Relaxed structures: TiCu2Al

The amount of Ga in TiCu2Al was varied, by putting it in place of one Ti atom in cells of 32 and 16 atoms. In each cell the atoms and the lattice relaxed.

TiCu2Al (Fm-3m), relaxed in SCAN (VASP):
{"group": "Fm-3m", "cell": {"a": 5.951}, "sites": [["Al", "4b", 0, 0, 0.5], ["Cu", "8c", 0.25, 0.25, 0.25], ["Ti", "4a", 0, 0, 0]]}

Ga substituting for Ti in TiCu2Al (Fm-3m), 12.5% Ga, relaxed in r2SCAN (our DFT code):
{"group": "Fm-3m", "cell": {"a": 11.962}, "sites": [["Al", "8c", 0.25, 0.25, 0.25], ["Al", "24e", 0, 0, 0.2514], ["Cu", "32f", 0.1219, 0.1219, 0.1219], ["Cu", "32f", 0.1259, 0.1259, 0.3741], ["Ga", "4a", 0, 0, 0], ["Ti", "4b", 0, 0, 0.5], ["Ti", "24d", 0, 0.25, 0.25]]}

Ga substituting for Ti in TiCu2Al (Fm-3m), 12.5% Ga, relaxed in PBEsol (GPAW):
{"group": "Fm-3m", "cell": {"a": 11.944}, "sites": [["Al", "8c", 0.25, 0.25, 0.25], ["Al", "24e", 0, 0, 0.2516], ["Cu", "32f", 0.1226, 0.1226, 0.1226], ["Cu", "32f", 0.1259, 0.1259, 0.3741], ["Ga", "4a", 0, 0, 0], ["Ti", "4b", 0, 0, 0.5], ["Ti", "24d", 0, 0.25, 0.25]]}

Ga substituting for Ti in TiCu2Al (Fm-3m), 12.5% Ga, relaxed in LDA (our DFT code):
{"group": "Fm-3m", "cell": {"a": 11.788}, "sites": [["Al", "8c", 0.25, 0.25, 0.25], ["Al", "24e", 0, 0, 0.2516], ["Cu", "32f", 0.1222, 0.1222, 0.1222], ["Cu", "32f", 0.126, 0.126, 0.374], ["Ga", "4a", 0, 0, 0], ["Ti", "4b", 0, 0, 0.5], ["Ti", "24d", 0, 0.25, 0.25]]}

Ga substituting for Ti in TiCu2Al (Fm-3m), 12.5% Ga, relaxed in HSE06 (our DFT code):
{"group": "Fm-3m", "cell": {"a": 12.027}, "sites": [["Al", "8c", 0.25, 0.25, 0.25], ["Al", "24e", 0, 0, 0.2517], ["Cu", "32f", 0.1222, 0.1222, 0.1222], ["Cu", "32f", 0.126, 0.126, 0.374], ["Ga", "4a", 0, 0, 0], ["Ti", "4b", 0, 0, 0.5], ["Ti", "24d", 0, 0.25, 0.25]]}

Ga substituting for Ti in TiCu2Al (Fm-3m), 25% Ga, relaxed in r2SCAN (our DFT code):
{"group": "Pm-3m", "cell": {"a": 5.98}, "sites": [["Al", "1b", 0.5, 0.5, 0.5], ["Al", "3d", 0, 0, 0.5], ["Cu", "8g", 0.247, 0.247, 0.247], ["Ga", "1a", 0, 0, 0], ["Ti", "3c", 0, 0.5, 0.5]]}

Ga substituting for Ti in TiCu2Al (Fm-3m), 25% Ga, relaxed in PBEsol (GPAW):
{"group": "Pm-3m", "cell": {"a": 5.974}, "sites": [["Al", "1b", 0.5, 0.5, 0.5], ["Al", "3d", 0, 0, 0.5], ["Cu", "8g", 0.2481, 0.2481, 0.2481], ["Ga", "1a", 0, 0, 0], ["Ti", "3c", 0, 0.5, 0.5]]}

Ga substituting for Ti in TiCu2Al (Fm-3m), 25% Ga, relaxed in LDA (our DFT code):
{"group": "Pm-3m", "cell": {"a": 5.894}, "sites": [["Al", "1b", 0.5, 0.5, 0.5], ["Al", "3d", 0, 0, 0.5], ["Cu", "8g", 0.2476, 0.2476, 0.2476], ["Ga", "1a", 0, 0, 0], ["Ti", "3c", 0, 0.5, 0.5]]}

Ga substituting for Ti in TiCu2Al (Fm-3m), 25% Ga, relaxed in SCAN (VASP):
{"group": "Pm-3m", "cell": {"a": 5.947}, "sites": [["Al", "1b", 0.5, 0.5, 0.5], ["Al", "3d", 0, 0, 0.5], ["Cu", "8g", 0.2475, 0.2475, 0.2475], ["Ga", "1a", 0, 0, 0], ["Ti", "3c", 0, 0.5, 0.5]]}

Ga substituting for Ti in TiCu2Al (Fm-3m), 25% Ga, relaxed in HSE06 (our DFT code):
{"group": "Pm-3m", "cell": {"a": 6.016}, "sites": [["Al", "1b", 0.5, 0.5, 0.5], ["Al", "3d", 0, 0, 0.5], ["Cu", "8g", 0.2483, 0.2483, 0.2483], ["Ga", "1a", 0, 0, 0], ["Ti", "3c", 0, 0.5, 0.5]]}
